Computed properties of MnCuPd2 (Pmmm)

This crystal was modelled from MnCoPd2 (Pmmm; itself made from NiFe by substitution) by replacing Co by Cu.

VASP relaxed the cell in PBE, with PBE PAW potentials (Mn_pv, Cu, Pd), a 500 eV cutoff, Gaussian smearing of 0.1 eV. A copy was also relaxed with the machine-learned potential PET-OMat-S.

Computing times, on virtual CPUs of a shared server
Method | k-points | One run
PBE (VASP) | 13×10×7 | 2.6 min on 2 CPUs
PET-OMat-S | n/a | under 1 s on 1 CPU
One run is the wall time to compute the 4-atom cell from scratch, at fixed geometry with those k-points, plus any analysis of its bands, orbitals and charges, which differs between methods.

The density of states is a broadened average over interpolated bands, and can be 20% or more from the value at the Fermi level itself. The formation energy's elemental references include antiferromagnetic fcc Mn. The Fermi velocity is from interpolated bands, which at times puts it 10 to 20% too low. Bulk MnCuPd2 was computed with parallel spins. At its relaxed geometry under PBE, the lower of two antiparallel starts ends about 90 meV per magnetic atom lower, so the moment, gap and stability given are not the ground state's.

Property | Method and value
Formation energy (eV/atom) | PBE gives −0.207, PET-OMat-S gives −0.224
Spin moment per atom (μB) | PBE gives 1.10
Volume per atom (Å³) | PBE gives 14.34, PET-OMat-S gives 14.29
Bulk modulus (GPa) | PET-OMat-S gives 139
Density of states at E_F (states/eV per atom) | PBE gives 0.38
Mean Fermi velocity (10⁵ m/s) | PBE gives 5.1

It has no band gap in PBE.

At 0 K, PET-OMat-S finds no imaginary vibration in a supercell of 16 atoms.

data_MnCuPd2
_symmetry_space_group_name_H-M 'Pmmm'
_symmetry_Int_Tables_number 47
_cell_length_a 2.94
_cell_length_b 3.397
_cell_length_c 5.745
_cell_angle_alpha 90
_cell_angle_beta 90
_cell_angle_gamma 90
loop_
_atom_site_label
_atom_site_fract_x
_atom_site_fract_y
_atom_site_fract_z
Mn1 0 0 0.5
Cu1 0 0 0
Pd1 0.5 0.5 0.2462